Relaxed structures: Ni2AuGa

In Ni2AuGa, every Ga atom was replaced by Al, Cd or Pb. Each began in the structure of Ni2AuGa, and the atoms and the lattice relaxed within its symmetry.

Ni2AuGa (P4/mmm), relaxed in rSCAN (VASP):
{"group": "P4/mmm", "cell": {"a": 3.811, "c": 3.559}, "sites": [["Au", "1a", 0, 0, 0], ["Ga", "1c", 0.5, 0.5, 0], ["Ni", "2e", 0, 0.5, 0.5]]}

Ni2AuAl (P4/mmm), relaxed in rSCAN (VASP):
{"group": "P4/mmm", "cell": {"a": 3.762, "c": 3.597}, "sites": [["Al", "1c", 0.5, 0.5, 0], ["Au", "1a", 0, 0, 0], ["Ni", "2e", 0, 0.5, 0.5]]}

Ni2AuAl (P4/mmm), relaxed in HSE12s (our DFT code):
{"group": "P4/mmm", "cell": {"a": 3.769, "c": 3.564}, "sites": [["Al", "1c", 0.5, 0.5, 0], ["Au", "1a", 0, 0, 0], ["Ni", "2e", 0, 0.5, 0.5]]}

Ni2AuCd (P4/mmm), relaxed in PBEsol (our DFT code):
{"group": "P4/mmm", "cell": {"a": 4.069, "c": 3.37}, "sites": [["Au", "1a", 0, 0, 0], ["Cd", "1c", 0.5, 0.5, 0], ["Ni", "2e", 0, 0.5, 0.5]]}

Ni2AuCd (P4/mmm), relaxed in rSCAN (VASP):
{"group": "P4/mmm", "cell": {"a": 4.121, "c": 3.357}, "sites": [["Au", "1a", 0, 0, 0], ["Cd", "1c", 0.5, 0.5, 0], ["Ni", "2e", 0, 0.5, 0.5]]}

Ni2AuCd (P4/mmm), relaxed in OFR2 (VASP):
{"group": "P4/mmm", "cell": {"a": 4.058, "c": 3.409}, "sites": [["Au", "1a", 0, 0, 0], ["Cd", "1c", 0.5, 0.5, 0], ["Ni", "2e", 0, 0.5, 0.5]]}

Ni2AuCd (P4/mmm), relaxed in HSE06 (our DFT code):
{"group": "P4/mmm", "cell": {"a": 4.156, "c": 3.313}, "sites": [["Au", "1a", 0, 0, 0], ["Cd", "1c", 0.5, 0.5, 0], ["Ni", "2e", 0, 0.5, 0.5]]}

Ni2AuCd (P4/mmm), relaxed in HSE12s (our DFT code):
{"group": "P4/mmm", "cell": {"a": 4.152, "c": 3.31}, "sites": [["Au", "1a", 0, 0, 0], ["Cd", "1c", 0.5, 0.5, 0], ["Ni", "2e", 0, 0.5, 0.5]]}

Ni2AuPb (P4/mmm), unstable to distortion according to a learned potential, relaxed in PBEsol (our DFT code):
{"group": "P4/mmm", "cell": {"a": 4.229, "c": 3.358}, "sites": [["Au", "1a", 0, 0, 0], ["Ni", "2e", 0, 0.5, 0.5], ["Pb", "1c", 0.5, 0.5, 0]]}

Ni2AuPb (P4/mmm), unstable to distortion according to a learned potential, relaxed in LDA (VASP):
{"group": "P4/mmm", "cell": {"a": 4.197, "c": 3.32}, "sites": [["Au", "1a", 0, 0, 0], ["Ni", "2e", 0, 0.5, 0.5], ["Pb", "1c", 0.5, 0.5, 0]]}

Ni2AuPb (P4/mmm), unstable to distortion according to a learned potential, relaxed in rSCAN (VASP):
{"group": "P4/mmm", "cell": {"a": 4.261, "c": 3.374}, "sites": [["Au", "1a", 0, 0, 0], ["Ni", "2e", 0, 0.5, 0.5], ["Pb", "1c", 0.5, 0.5, 0]]}

Ni2AuPb (P4/mmm), unstable to distortion according to a learned potential, relaxed in OFR2 (VASP):
{"group": "P4/mmm", "cell": {"a": 4.224, "c": 3.376}, "sites": [["Au", "1a", 0, 0, 0], ["Ni", "2e", 0, 0.5, 0.5], ["Pb", "1c", 0.5, 0.5, 0]]}

Ni2AuPb (P4/mmm), unstable to distortion according to a learned potential, relaxed in HSE06 (our DFT code):
{"group": "P4/mmm", "cell": {"a": 4.256, "c": 3.354}, "sites": [["Au", "1a", 0, 0, 0], ["Ni", "2e", 0, 0.5, 0.5], ["Pb", "1c", 0.5, 0.5, 0]]}

Ni2AuPb (P4/mmm), unstable to distortion according to a learned potential, relaxed in HSE12s (our DFT code):
{"group": "P4/mmm", "cell": {"a": 4.26, "c": 3.327}, "sites": [["Au", "1a", 0, 0, 0], ["Ni", "2e", 0, 0.5, 0.5], ["Pb", "1c", 0.5, 0.5, 0]]}

Ni2AuAl (P4/mmm), held on the lattice of Ni2AuGa, spin-polarized, relaxed in r2SCAN (our DFT code):
{"group": "P4/mmm", "cell": {"a": 3.804, "c": 3.572}, "sites": [["Al", "1c", 0.5, 0.5, 0], ["Au", "1a", 0, 0, 0], ["Ni", "2e", 0, 0.5, 0.5]]}

Ni2AuAl (P4/mmm), held on the lattice of Ni2AuGa, spin-polarized, relaxed in PBEsol (our DFT code):
{"group": "P4/mmm", "cell": {"a": 3.79, "c": 3.556}, "sites": [["Al", "1c", 0.5, 0.5, 0], ["Au", "1a", 0, 0, 0], ["Ni", "2e", 0, 0.5, 0.5]]}

Ni2AuAl (P4/mmm), held on the lattice of Ni2AuGa, spin-polarized, relaxed in rSCAN (VASP):
{"group": "P4/mmm", "cell": {"a": 3.811, "c": 3.56}, "sites": [["Al", "1c", 0.5, 0.5, 0], ["Au", "1a", 0, 0, 0], ["Ni", "2e", 0, 0.5, 0.5]]}

Ni2AuAl (P4/mmm), held on the lattice of Ni2AuGa, spin-polarized, relaxed in OFR2 (VASP):
{"group": "P4/mmm", "cell": {"a": 3.785, "c": 3.561}, "sites": [["Al", "1c", 0.5, 0.5, 0], ["Au", "1a", 0, 0, 0], ["Ni", "2e", 0, 0.5, 0.5]]}
